Relaxed structures: CoSi2

The amount of Cd in CoSi2 was varied, by putting it in place of one Si atom in cells of 24, 12 and 6 atoms. In each cell the atoms and the lattice relaxed.

CoSi2 (Fm-3m), relaxed in optB88-vdW (Quantum ESPRESSO):
{"group": "Fm-3m", "cell": {"a": 5.364}, "sites": [["Co", "4a", 0, 0, 0], ["Si", "8c", 0.25, 0.25, 0.25]]}

CoSi2 (Fm-3m), relaxed in TPSS (VASP):
{"group": "Fm-3m", "cell": {"a": 5.319}, "sites": [["Co", "4a", 0, 0, 0], ["Si", "8c", 0.25, 0.25, 0.25]]}

Cd substituting for Si in CoSi2 (Fm-3m), 6.25% Cd, relaxed in r2SCAN (our DFT code):
{"group": "F-43m", "cell": {"a": 10.747}, "sites": [["Cd", "4a", 0, 0, 0], ["Co", "16e", 0.1256, 0.1256, 0.6256], ["Co", "16e", 0.1314, 0.1314, 0.1314], ["Si", "4b", 0, 0, 0.5], ["Si", "4c", 0.25, 0.25, 0.25], ["Si", "4d", 0.25, 0.25, 0.75], ["Si", "24f", 0, 0, 0.2551], ["Si", "24g", 0.0013, 0.25, 0.75]]}

Cd substituting for Si in CoSi2 (Fm-3m), 6.25% Cd, relaxed in PBEsol (our DFT code):
{"group": "F-43m", "cell": {"a": 10.735}, "sites": [["Cd", "4a", 0, 0, 0], ["Co", "16e", 0.1256, 0.1256, 0.6256], ["Co", "16e", 0.1314, 0.1314, 0.1314], ["Si", "4b", 0, 0, 0.5], ["Si", "4c", 0.25, 0.25, 0.25], ["Si", "4d", 0.25, 0.25, 0.75], ["Si", "24f", 0, 0, 0.2543], ["Si", "24g", 0.0012, 0.25, 0.75]]}

Cd substituting for Si in CoSi2 (Fm-3m), 6.25% Cd, relaxed in HSE06 (our DFT code):
{"group": "F-43m", "cell": {"a": 10.712}, "sites": [["Cd", "4a", 0, 0, 0], ["Co", "16e", 0.1257, 0.1257, 0.6257], ["Co", "16e", 0.1319, 0.1319, 0.1319], ["Si", "4b", 0, 0, 0.5], ["Si", "4c", 0.25, 0.25, 0.25], ["Si", "4d", 0.25, 0.25, 0.75], ["Si", "24f", 0, 0, 0.2553], ["Si", "24g", 0.0015, 0.25, 0.75]]}

Cd substituting for Si in CoSi2 (Fm-3m), 12.5% Cd, relaxed in r2SCAN (our DFT code):
{"group": "P-43m", "cell": {"a": 5.431}, "sites": [["Cd", "1b", 0.5, 0.5, 0.5], ["Co", "4e", 0.2355, 0.2355, 0.7645], ["Si", "1a", 0, 0, 0], ["Si", "3c", 0, 0.5, 0.5], ["Si", "3d", 0, 0, 0.5]]}

Cd substituting for Si in CoSi2 (Fm-3m), 12.5% Cd, relaxed in PBEsol (our DFT code):
{"group": "P-43m", "cell": {"a": 5.421}, "sites": [["Cd", "1b", 0.5, 0.5, 0.5], ["Co", "4e", 0.2355, 0.2355, 0.7645], ["Si", "1a", 0, 0, 0], ["Si", "3c", 0, 0.5, 0.5], ["Si", "3d", 0, 0, 0.5]]}

Cd substituting for Si in CoSi2 (Fm-3m), 12.5% Cd, relaxed in HSE06 (our DFT code):
{"group": "P-43m", "cell": {"a": 5.412}, "sites": [["Cd", "1b", 0.5, 0.5, 0.5], ["Co", "4e", 0.2346, 0.2346, 0.7654], ["Si", "1a", 0, 0, 0], ["Si", "3c", 0, 0.5, 0.5], ["Si", "3d", 0, 0, 0.5]]}

Cd substituting for Si in CoSi2 (Fm-3m), 25% Cd, relaxed in r2SCAN (our DFT code):
6
Lattice="0 2.7513 -2.7513 0 2.7513 2.7513 5.6316 0 0" pbc="T T T"
Si 1.408 1.376 -1.376
Si 4.224 1.376 -1.376
Co 5.441 0 0
Co 3.007 2.751 0
Cd 1.408 1.376 1.376
Si 4.224 1.376 1.376

Cd substituting for Si in CoSi2 (Fm-3m), 25% Cd, relaxed in PBEsol (our DFT code):
6
Lattice="0 2.7436 -2.7436 0 2.7436 2.7436 5.6082 0 0" pbc="T T T"
Si 1.402 1.372 -1.372
Si 4.206 1.372 -1.372
Co 5.42 0 0
Co 2.992 2.744 0
Cd 1.402 1.372 1.372
Si 4.206 1.372 1.372

Cd substituting for Si in CoSi2 (Fm-3m), 25% Cd, relaxed in optB88-vdW (Quantum ESPRESSO):
6
Lattice="0 2.7735 -2.7735 0 2.7735 2.7735 5.6794 0 0" pbc="T T T"
Si 1.42 1.387 -1.387
Si 4.26 1.387 -1.387
Co 5.476 0 0
Co 3.043 2.773 0
Cd 1.42 1.387 1.387
Si 4.26 1.387 1.387

Cd substituting for Si in CoSi2 (Fm-3m), 25% Cd, relaxed in TPSS (VASP):
6
Lattice="0 2.7568 -2.7568 0 2.7568 2.7568 5.63 0 0" pbc="T T T"
Si 1.407 1.378 -1.378
Si 4.222 1.378 -1.378
Co 5.437 0 0
Co 3.008 2.757 0
Cd 1.407 1.378 1.378
Si 4.222 1.378 1.378

Cd substituting for Si in CoSi2 (Fm-3m), 25% Cd, relaxed in HSE06 (our DFT code):
6
Lattice="0 2.7458 -2.7458 0 2.7458 2.7458 5.6095 0 0" pbc="T T T"
Si 1.402 1.373 -1.373
Si 4.207 1.373 -1.373
Co 5.403 0 0
Co 3.011 2.746 0
Cd 1.402 1.373 1.373
Si 4.207 1.373 1.373
